Relaxed structures: InGa7P8

In InGa7P8, one P atom in 16 (site 3 of 4) was replaced by N, As or Se. All runs used one cell of 32 atoms, in which the atoms and the lattice relaxed.

InGa7P8 (Amm2), relaxed in r2SCAN+D4:
{"group": "Amm2", "cell": {"a": 7.767, "b": 7.764, "c": 10.961}, "sites": [["Ga", "2a", 0, 0, 0.4992], ["Ga", "2b", 0.5, 0, 0.0004], ["Ga", "2b", 0.5, 0, 0.5002], ["Ga", "8f", 0.2542, 0.2497, 0.7501], ["In", "2a", 0, 0, 0.0002], ["P", "4c", 0.25, 0, 0.6248], ["P", "4c", 0.2637, 0, 0.1306], ["P", "4d", 0, 0.2384, 0.3672], ["P", "4e", 0.5, 0.2482, 0.8773]]}

N substituting for P (site 3 of 4) in InGa7P8 (Amm2), 1 in 16, relaxed in r2SCAN:
32
Lattice="0 -7.7173 -0.0038 7.7265 0 0 0 0.0054 10.8518" pbc="T T T"
Ga 3.863 -3.86 0.007
Ga 0 -3.826 0.041
Ga 3.863 0 0.011
In 0 -0.024 0.067
P 1.968 -3.825 1.41
P 5.759 -3.825 1.41
P 2.073 -0.036 1.479
P 5.654 -0.036 1.479
Ga 1.98 -5.784 2.718
Ga 5.747 -5.784 2.718
Ga 2.175 -1.933 2.883
Ga 5.552 -1.933 2.883
P 0 -5.881 3.981
P 0 -1.844 3.973
P 3.863 -5.762 4.104
N 3.863 -1.938 4.085
Ga 3.863 -3.629 5.258
Ga 3.863 -0.212 5.264
In 0 -3.854 5.429
Ga 0 -0.02 5.41
P 1.964 -0.035 6.718
P 5.763 -0.035 6.718
P 2.08 -3.814 6.78
P 5.647 -3.814 6.78
Ga 1.998 -5.785 8.076
Ga 5.728 -5.785 8.076
Ga 1.962 -1.922 8.135
Ga 5.765 -1.922 8.135
P 0 -5.696 9.402
P 0 -2.009 9.418
P 3.863 -5.797 9.51
P 3.863 -1.91 9.52

N substituting for P (site 3 of 4) in InGa7P8 (Amm2), 1 in 16, relaxed in PBEsol:
32
Lattice="0 -7.6986 -0.0037 7.7072 0 0 0 0.0052 10.8166" pbc="T T T"
Ga 3.854 -3.851 0.006
Ga 0 -3.817 0.044
Ga 3.854 0 0.009
In 0 -0.024 0.069
P 1.963 -3.814 1.406
P 5.744 -3.814 1.406
P 2.067 -0.037 1.476
P 5.64 -0.037 1.476
Ga 1.976 -5.768 2.711
Ga 5.731 -5.768 2.711
Ga 2.172 -1.929 2.875
Ga 5.535 -1.929 2.875
P 0 -5.865 3.97
P 0 -1.839 3.952
P 3.854 -5.75 4.098
N 3.854 -1.934 4.071
Ga 3.854 -3.618 5.237
Ga 3.854 -0.216 5.243
In 0 -3.841 5.411
Ga 0 -0.021 5.393
P 1.961 -0.036 6.695
P 5.747 -0.036 6.695
P 2.075 -3.806 6.757
P 5.632 -3.806 6.757
Ga 1.993 -5.774 8.048
Ga 5.715 -5.774 8.048
Ga 1.957 -1.916 8.109
Ga 5.751 -1.916 8.109
P 0 -5.683 9.373
P 0 -2.003 9.389
P 3.854 -5.783 9.478
P 3.854 -1.906 9.489

N substituting for P (site 3 of 4) in InGa7P8 (Amm2), 1 in 16, relaxed in r2SCAN+D4:
32
Lattice="0 -7.6878 -0.0035 7.6973 0 0 0 0.005 10.8092" pbc="T T T"
Ga 0 -3.811 0.042
Ga 3.849 -3.845 0.007
Ga 3.849 0 0.011
In 0 -0.023 0.067
P 1.96 -3.81 1.405
P 5.737 -3.81 1.405
P 2.066 -0.037 1.474
P 5.632 -0.037 1.474
Ga 1.973 -5.761 2.708
Ga 5.725 -5.761 2.708
Ga 2.167 -1.926 2.873
Ga 5.53 -1.926 2.873
P 0 -5.859 3.965
P 0 -1.837 3.954
P 3.849 -5.741 4.091
N 3.849 -1.931 4.069
Ga 3.849 -3.615 5.235
Ga 3.849 -0.212 5.241
In 0 -3.839 5.409
Ga 0 -0.021 5.389
P 1.958 -0.035 6.691
P 5.74 -0.035 6.691
P 2.074 -3.8 6.754
P 5.624 -3.8 6.754
Ga 1.99 -5.764 8.044
Ga 5.707 -5.764 8.044
Ga 1.954 -1.914 8.104
Ga 5.743 -1.914 8.104
P 0 -5.674 9.365
P 0 -2.001 9.381
P 3.849 -5.776 9.473
P 3.849 -1.903 9.483

As substituting for P (site 3 of 4) in InGa7P8 (Amm2), 1 in 16, relaxed in r2SCAN:
32
Lattice="0 -7.8133 0.0006 7.8146 0 0 0 -0.0008 11.0299" pbc="T T T"
Ga 3.907 -3.907 0.001
Ga 3.907 0.001 0.004
P 2.054 -7.806 1.428
P 5.761 -7.806 1.428
P 1.947 -3.913 1.365
P 5.868 -3.913 1.365
Ga 1.946 -1.954 2.722
Ga 5.868 -1.954 2.722
Ga 1.984 -5.859 2.758
Ga 5.831 -5.859 2.758
P 0 -5.949 4.052
P 0 -1.861 4.05
P 3.907 -5.847 4.161
As 3.907 -1.97 4.164
Ga 0 -7.81 5.505
In 0 -3.906 5.514
Ga 3.907 -7.773 5.554
Ga 3.907 -3.952 5.558
P 1.946 -7.807 6.904
P 5.868 -7.807 6.904
P 2.051 -3.915 6.967
P 5.764 -3.915 6.967
Ga 1.979 -5.862 8.285
Ga 5.836 -5.862 8.285
Ga 1.986 -1.953 8.275
Ga 5.828 -1.953 8.275
P 0 -5.771 9.568
P 0 -2.045 9.566
P 3.907 -5.875 9.677
P 3.907 -1.939 9.676
In 0 -7.81 11.021
Ga 0 -3.915 11.011

As substituting for P (site 3 of 4) in InGa7P8 (Amm2), 1 in 16, relaxed in PBEsol:
32
Lattice="0 -7.7943 0.0004 7.7954 0 0 0 -0.0006 10.9957" pbc="T T T"
Ga 3.898 -3.897 0.001
Ga 3.898 0.001 0.002
P 2.047 -7.786 1.423
P 5.748 -7.786 1.423
P 1.942 -3.904 1.36
P 5.853 -3.904 1.36
Ga 1.979 -5.843 2.75
Ga 5.817 -5.843 2.75
Ga 1.94 -1.951 2.712
Ga 5.855 -1.951 2.712
P 0 -5.934 4.04
P 0 -1.857 4.039
P 3.898 -5.834 4.147
As 3.898 -1.965 4.151
Ga 0 -7.79 5.49
Ga 3.898 -7.752 5.537
In 0 -3.896 5.497
Ga 3.898 -3.944 5.541
P 1.941 -7.788 6.883
P 5.854 -7.788 6.883
P 2.043 -3.905 6.945
P 5.752 -3.905 6.945
Ga 1.981 -1.947 8.249
Ga 5.814 -1.947 8.249
Ga 1.974 -5.849 8.259
Ga 5.822 -5.849 8.259
P 0 -5.757 9.539
P 0 -2.04 9.537
P 3.898 -5.86 9.646
P 3.898 -1.935 9.646
In 0 -7.79 10.986
Ga 0 -3.905 10.978

As substituting for P (site 3 of 4) in InGa7P8 (Amm2), 1 in 16, relaxed in r2SCAN+D4:
32
Lattice="0 -7.7834 0.0005 7.7847 0 0 0 -0.0007 10.9872" pbc="T T T"
Ga 3.892 -3.892 0.001
Ga 3.892 0.001 0.003
P 2.047 -7.775 1.423
P 5.738 -7.775 1.423
P 1.94 -3.899 1.359
P 5.845 -3.899 1.359
Ga 1.976 -5.835 2.748
Ga 5.808 -5.835 2.748
Ga 1.939 -1.947 2.711
Ga 5.846 -1.947 2.711
P 0 -5.927 4.036
P 0 -1.854 4.034
P 3.892 -5.825 4.145
As 3.892 -1.963 4.148
Ga 0 -7.78 5.485
Ga 3.892 -7.743 5.532
In 0 -3.891 5.493
Ga 3.892 -3.937 5.536
P 1.939 -7.777 6.877
P 5.846 -7.777 6.877
P 2.043 -3.899 6.94
P 5.742 -3.899 6.94
Ga 1.979 -1.945 8.243
Ga 5.806 -1.945 8.243
Ga 1.972 -5.84 8.253
Ga 5.813 -5.84 8.253
P 0 -5.748 9.531
P 0 -2.038 9.529
P 3.892 -5.852 9.639
P 3.892 -1.932 9.639
In 0 -7.78 10.978
Ga 0 -3.899 10.969

Se substituting for P (site 3 of 4) in InGa7P8 (Amm2), 1 in 16, relaxed in r2SCAN:
32
Lattice="0 -7.9068 -0.0008 7.8268 0 0 0 0.0011 10.9495" pbc="T T T"
P 2.066 -7.895 1.421
P 5.761 -7.895 1.421
P 1.958 -3.969 1.358
P 5.869 -3.969 1.358
Ga 1.874 -1.98 2.633
Ga 5.952 -1.98 2.633
Ga 1.979 -5.929 2.726
Ga 5.848 -5.929 2.726
P 0 -6.026 4.021
P 3.913 -5.916 4.111
P 0 -1.882 4.051
Se 3.913 -1.994 4.15
Ga 0 -7.891 5.468
In 0 -3.969 5.465
Ga 3.913 -7.765 5.569
Ga 3.913 -4.088 5.56
P 1.943 -7.9 6.865
P 5.883 -7.9 6.865
P 2.047 -3.954 6.924
P 5.78 -3.954 6.924
Ga 1.991 -5.93 8.225
Ga 5.836 -5.93 8.225
Ga 1.994 -1.97 8.214
Ga 5.833 -1.97 8.214
P 0 -5.834 9.507
P 0 -2.071 9.497
P 3.913 -5.944 9.616
P 3.913 -1.962 9.611
Ga 0 -3.951 10.928
Ga 3.913 -3.953 10.933
In 0 -0.001 10.927
Ga 3.913 -0.002 10.932

Se substituting for P (site 3 of 4) in InGa7P8 (Amm2), 1 in 16, relaxed in PBEsol:
32
Lattice="0 -7.8832 -0.0005 7.8161 0 0 0 0.0008 10.9101" pbc="T T T"
P 2.063 -7.87 1.413
P 5.753 -7.87 1.413
P 1.957 -3.959 1.351
P 5.859 -3.959 1.351
Ga 1.872 -1.974 2.625
Ga 5.944 -1.974 2.625
Ga 1.976 -5.91 2.718
Ga 5.841 -5.91 2.718
P 0 -6.008 4.006
P 0 -1.876 4.041
P 3.908 -5.901 4.091
Se 3.908 -1.987 4.134
In 0 -3.958 5.446
Ga 0 -7.865 5.452
Ga 3.908 -7.744 5.549
Ga 3.908 -4.076 5.539
P 1.939 -7.877 6.841
P 5.877 -7.877 6.841
P 2.041 -3.942 6.899
P 5.775 -3.942 6.899
Ga 1.989 -5.912 8.196
Ga 5.828 -5.912 8.196
Ga 1.99 -1.964 8.187
Ga 5.826 -1.964 8.187
P 0 -5.818 9.473
P 0 -2.066 9.463
P 3.908 -5.924 9.581
P 3.908 -1.959 9.575
Ga 0 -3.939 10.893
Ga 3.908 -3.941 10.894
In 0 -0.004 10.89
Ga 3.908 -0.001 10.889

Se substituting for P (site 3 of 4) in InGa7P8 (Amm2), 1 in 16, relaxed in r2SCAN+D4:
32
Lattice="0 -7.8826 -0.0048 7.7925 0 0 0 0.0067 10.8896" pbc="T T T"
P 2.058 -7.871 1.41
P 5.735 -7.871 1.41
P 1.95 -3.955 1.35
P 5.843 -3.955 1.35
Ga 1.868 -1.973 2.619
Ga 5.924 -1.973 2.619
Ga 1.97 -5.911 2.705
Ga 5.823 -5.911 2.705
P 0 -6.007 3.996
P 0 -1.873 4.03
P 3.896 -5.895 4.083
Se 3.896 -1.984 4.129
Ga 0 -7.864 5.437
In 0 -3.956 5.433
Ga 3.896 -7.737 5.531
Ga 3.896 -4.074 5.522
P 1.935 -7.87 6.824
P 5.857 -7.87 6.824
P 2.039 -3.939 6.885
P 5.753 -3.939 6.885
Ga 1.982 -5.907 8.177
Ga 5.811 -5.907 8.177
Ga 1.987 -1.961 8.164
Ga 5.806 -1.961 8.164
P 0 -2.06 9.442
P 0 -5.809 9.455
P 3.896 -5.919 9.563
P 3.896 -1.953 9.558
Ga 0 -3.933 10.868
Ga 3.896 -3.935 10.872
In 0 0.003 10.866
Ga 3.896 0.002 10.871
